K2YBiSe3S (Pm)

This crystal was derived from K2YBiS4 (P2/m) by replacing 75% of the S by Se in an ordered pattern.

Our DFT code relaxed the cell in r2SCAN, with our DFT code's soft PAW datasets, plane waves to 500 eV, Gaussian smearing of 0.02 eV. A copy was also relaxed with the hybrid HSE06 (VASP) and PBEsol (our DFT code).

Computing times, on virtual CPUs of a shared AMD EPYC server
Method | k-points | One run
r2SCAN (our DFT code) | 4×6×3 | 70 s on 1 CPU
PBEsol (our DFT code) | 4×6×3 | 56 s on 1 CPU
DD-PBE0 (VASP) | 2×3×2 | not given
HSE06 (VASP) | 2×4×2 | not given
One run is the wall time to compute the 8-atom cell from scratch, at fixed geometry with those k-points, plus any analysis of its bands, orbitals and charges, which differs between methods. One run of DD-PBE0 (VASP) leaves out the run for its permittivity. Semilocal runs correct the energies, forces and stresses of HSE06 (VASP) for a coarse k-mesh, and a single run's time leaves them out.

Spin-orbit coupling is left out of the properties listed below, though the crystal holds Bi. The formation energy's elemental references include the S8 molecule. The HSE06 k-mesh is coarse, which can put its gap about 0.05 eV off.

The crystal is monoclinic, Pm (No. 6), with a = 7.324 Å, b = 4.193 Å, c = 7.936 Å, β = 107.6°. Its sites are Se 1a (0.232, 0, 0.706), 1b (0.254, 1/2, 0.282), 1b (0.743, 1/2, 0.712); S 1a (0.777, 0, 0.301); K 1a (0.996, 0, 0.001), 1b (0.508, 1/2, 0.008); Y 1b (0.992, 1/2, 0.491); Bi 1a (0.498, 0, 0.499). Y has 2 S at 2.78 and 4 Se at 2.89 to 2.93 Å; Bi has 1 S at 2.93 and 5 Se at 2.91 to 2.95 Å.

At 0 K, r2SCAN finds no imaginary vibration at the zone centre.

Band gap (eV): r2SCAN gives 2.30, HSE06 gives 2.62, PBEsol gives 1.94
Formation energy (eV/atom): r2SCAN gives −1.514, HSE06 gives −1.431, PBEsol gives −1.310
Volume per atom (Å³): r2SCAN gives 29.04, HSE06 gives 29.03, PBEsol gives 28.19
Mean static permittivity: r2SCAN gives 19.0, PBEsol gives 17.9
Bulk modulus (GPa): PBEsol gives 39
Harmonic-mean electron mass (m_e): r2SCAN gives 0.364, HSE06 gives 0.340

In r2SCAN the conduction edge is mainly Bi p.